Relaxed structures: CdSe

A uniaxial stress strained CdSe along [001]. Positive strain is tensile. The atoms and the rest of the lattice relaxed, so that the only stress is the imposed one.

CdSe (F-43m), -3% uniaxial strain along [001], relaxed in PBE (VASP):
{"group": "I-4m2", "cell": {"a": 4.44, "c": 6.016}, "sites": [["Cd", "2a", 0, 0, 0], ["Se", "2d", 0, 0.5, 0.75]]}

CdSe (F-43m), -1.5% uniaxial strain along [001], relaxed in PBE (VASP):
{"group": "I-4m2", "cell": {"a": 4.413, "c": 6.109}, "sites": [["Cd", "2a", 0, 0, 0], ["Se", "2c", 0, 0.5, 0.25]]}

CdSe (F-43m), +1.5% uniaxial strain along [001], relaxed in PBE (VASP):
{"group": "I-4m2", "cell": {"a": 4.359, "c": 6.295}, "sites": [["Cd", "2a", 0, 0, 0], ["Se", "2d", 0, 0.5, 0.75]]}

CdSe (F-43m), +3% uniaxial strain along [001], relaxed in PBE (VASP):
{"group": "I-4m2", "cell": {"a": 4.332, "c": 6.388}, "sites": [["Cd", "2a", 0, 0, 0], ["Se", "2d", 0, 0.5, 0.75]]}

CdSe (F-43m), +3% uniaxial strain along [001], other dimensions held, relaxed in PBE (VASP):
{"group": "I-4m2", "cell": {"a": 4.385, "c": 6.388}, "sites": [["Cd", "2a", 0, 0, 0], ["Se", "2d", 0, 0.5, 0.75]]}
